Tetragonal Mn5Pd15B from first principles

The starting structure is Materials Project mp-1221871.

Method
VASP relaxed the atoms and the lattice in PBE, with PBE PAW potentials (B, Mn_pv, Pd), a 520 eV cutoff, Gaussian smearing of 0.1 eV and 7×7×2 k-points along the computed cell's own vectors. The spins are collinear and spin–orbit coupling is left out, so no moment has an orbital part. An atom's moment is the part within a sphere round it, so the atoms' moments needn't add up to the cell's. In a test, such moments on V to Ni lay typically 0.2 to 0.4 μB from measured ordered moments. In a test, a search of spin orders like the one below ended with antiparallel spins for three in four known antiferromagnets, and with parallel ones for seven in eight ferromagnets.

Computing times, on virtual CPUs of a shared Intel Xeon server
Method | k-points | Work | Runs | Total CPU time
PBE (VASP) | 7×7×2 | 1 cell of 21 atoms, relaxed | 9 | 8.1 h
A total includes any relaxation, mostly from another method's geometry, and further runs for band edges, spin states, other properties or references, whose cells and meshes can differ.

The PBE formation energy is against the pure elements, each relaxed by the same method, and has no fitted corrections. In a test on known compounds, such values lay typically 0.05 eV per atom from measured enthalpies, and over 0.18 in one case of ten. It doesn't show whether the crystal is stable against other compounds.

Structure
The crystal is tetragonal (P4mm). Its 21-atom cell in fractional coordinates:
a, b, c = 4.041, 4.041, 19.22 Å; α, β, γ = 90°, 90°, 90°
B 0.5 0.5 0.9964
Mn 0 0 0.8907
Mn 0 0 0.1112
Mn 0 0 0.3038
Mn 0 0 0.5001
Mn 0 0 0.6951
Pd 0 0.5 0.0038
Pd 0 0.5 0.206
Pd 0 0.5 0.4019
Pd 0 0.5 0.5972
Pd 0 0.5 0.7937
Pd 0.5 0.5 0.8916
Pd 0.5 0.5 0.107
Pd 0.5 0.5 0.3045
Pd 0.5 0.5 0.4994
Pd 0.5 0.5 0.6952
Pd 0.5 0 0.0038
Pd 0.5 0 0.206
Pd 0.5 0 0.4019
Pd 0.5 0 0.5972
Pd 0.5 0 0.7937

Spin moments in μB, in the same order of atoms:
PBE: 0.00 4.12 −4.04 −3.91 3.96 3.96 0.00 −0.13 0.03 0.17 0.17 0.08 −0.07 −0.08 0.12 0.15 0.00 −0.13 0.03 0.17 0.17

Results
Property | Method and value
Net spin moment of the 21-atom cell | PBE gives 4.99 μB
Formation energy | PBE gives −0.225 eV/atom
Volume | PBE gives 14.95 Å³ per atom

In PBE the state given has antiparallel spins that don't cancel, and no gap or one of under 0.1 eV. Its spins started with sizes of 4 μB on Mn. The crystal was first relaxed from a start with parallel spins, and two other patterns of signs were then tried at that geometry. The lower lay 5 meV per atom of Mn below the first state, so it was relaxed in its turn and is the one given. The first had parallel spins, with a net moment of 23.08 μB for this cell. So small a difference leaves the true order open. The relaxation kept the symmetry of the atoms and their starting spins. Any distortions of under 0.02 Å were then averaged out. The crystal started in the space group P4/mmm and ended in P4mm. That change may belong to this one state at 0 K, and need not be seen in a sample.